Relaxed structures: HfZrSe4

Hydrostatic pressure was applied to HfZrSe4. The atoms and the lattice relaxed at each pressure.

HfZrSe4 (I-4m2), at 1.5 GPa, relaxed in PBEsol (VASP):
{"group": "I-4m2", "cell": {"a": 5.246, "c": 10.581}, "sites": [["Hf", "2a", 0, 0, 0], ["Se", "4e", 0, 0, 0.2474], ["Se", "4f", 0, 0.5, 0.0002], ["Zr", "2d", 0, 0.5, 0.75]]}

HfZrSe4 (I-4m2), at 3 GPa, relaxed in PBEsol (VASP):
{"group": "I-4m2", "cell": {"a": 5.223, "c": 10.37}, "sites": [["Hf", "2a", 0, 0, 0], ["Se", "4e", 0, 0, 0.2517], ["Se", "4f", 0, 0.5, 0.0044], ["Zr", "2d", 0, 0.5, 0.75]]}

HfZrSe4 (I-4m2), at 4.5 GPa, relaxed in PBEsol (VASP):
{"group": "I-4m2", "cell": {"a": 5.203, "c": 10.193}, "sites": [["Hf", "2a", 0, 0, 0], ["Se", "4e", 0, 0, 0.2554], ["Se", "4f", 0, 0.5, 0.008], ["Zr", "2d", 0, 0.5, 0.75]]}
